Relaxed structures: CdTe

The outermost plane of Te on both faces of a (10-10) film of CdTe was replaced by S or Se. The film has 12 atoms in its cell. They relaxed, at the in-plane lattice that an earlier step gave it.

A (10-10) film of CdTe, about 12 Å thick, relaxed in PBE (VASP):
12
Lattice="7.677 0 0 0 4.6819 0 0 0 22.4482" pbc="T T F"
Te 2.955 1.17 6.237
Cd 0.382 1.17 7.191
Cd 3.648 3.511 7.709
Te 6.622 3.511 7.895
Te 2.795 3.511 10.478
Cd 7.588 3.511 10.624
Cd 3.75 1.17 11.824
Te 6.634 1.17 11.97
Te 2.784 1.17 14.553
Cd 7.487 1.17 14.74
Cd 4.22 3.511 15.257
Te 6.794 3.511 16.211

A (10-10) film of CdTe, about 12 Å thick, with S for the outermost Te, relaxed in PBE (VASP):
12
Lattice="7.677 0 0 0 4.6819 0 0 0 22.9943" pbc="T T F"
S 2.944 1.17 7.097
Cd 0.535 1.17 7.588
Te 6.656 3.511 8.043
Cd 3.631 3.511 8.071
Te 2.723 3.511 10.832
Cd 7.502 3.511 10.819
Cd 3.663 1.17 12.176
Te 6.562 1.17 12.162
Cd 7.47 1.17 14.923
Te 2.818 1.17 14.952
Cd 4.373 3.511 15.406
S 6.782 3.511 15.897

A (10-10) film of CdTe, about 12 Å thick, with Se for the outermost Te, relaxed in PBE (VASP):
12
Lattice="7.677 0 0 0 4.6819 0 0 0 22.9943" pbc="T T F"
Se 2.957 1.17 6.846
Cd 0.476 1.17 7.534
Cd 3.633 3.511 8.043
Te 6.641 3.511 8.086
Te 2.75 3.511 10.806
Cd 7.534 3.511 10.842
Cd 3.695 1.17 12.153
Te 6.589 1.17 12.189
Te 2.802 1.17 14.908
Cd 7.471 1.17 14.951
Cd 4.315 3.511 15.46
Se 6.795 3.511 16.149
